Trigonal FeNi3Si4 from first principles

This crystal was modelled from FeCo3Si4 (R3; itself made from CoSi by substitution) by replacing Co by Ni.

We optimised the atoms and lattice with plane-wave PBEsol in VASP, keeping the symmetry. For comparison we relaxed it with the machine-learned potential SevenNet-l3i5.

Computing times, on virtual CPUs of a shared server
Method | k-points | One run
PBEsol (VASP) | 9×9×9 | 2.5 min on 1 CPU
SevenNet-l3i5 | n/a | under 1 s on 1 CPU
One run is the wall time to compute the 8-atom cell from scratch, at fixed geometry with those k-points, plus any analysis of its bands, orbitals and charges, which differs between methods.

The density of states is a broadened average over interpolated bands, and can be 20% or more from the value at the Fermi level itself. The properties listed below are for a state with no moment on Fe or Ni.

The crystal is trigonal (R3). Its primitive cell in JSON:
{"lattice_angstrom": [[3.1378, 1.8116, 2.5609], [-3.1378, 1.8116, 2.5609], [0.0, -3.6232, 2.5609]], "species": ["Si", "Si", "Si", "Si", "Fe", "Ni", "Ni", "Ni"], "fractional": [[0.8463, 0.1596, 0.3456], [0.1596, 0.3456, 0.8463], [0.6505, 0.6505, 0.6505], [0.3456, 0.8463, 0.1596], [0.3527, 0.3527, 0.3527], [0.1422, 0.8512, 0.6518], [0.8512, 0.6518, 0.1422], [0.6518, 0.1422, 0.8512]]}

Property | Method and value
Formation energy (eV/atom) | PBEsol gives −0.598, SevenNet-l3i5 gives −0.498
Volume per atom (Å³) | PBEsol gives 10.92, SevenNet-l3i5 gives 11.28
Bulk modulus (GPa) | SevenNet-l3i5 gives 210
Density of states at E_F (states/eV per atom) | PBEsol gives 0.38

It has no band gap in PBEsol, and the states at the Fermi level are mainly Ni d and Fe d.

At 0 K, SevenNet-l3i5 finds no imaginary vibration in a supercell of 64 atoms.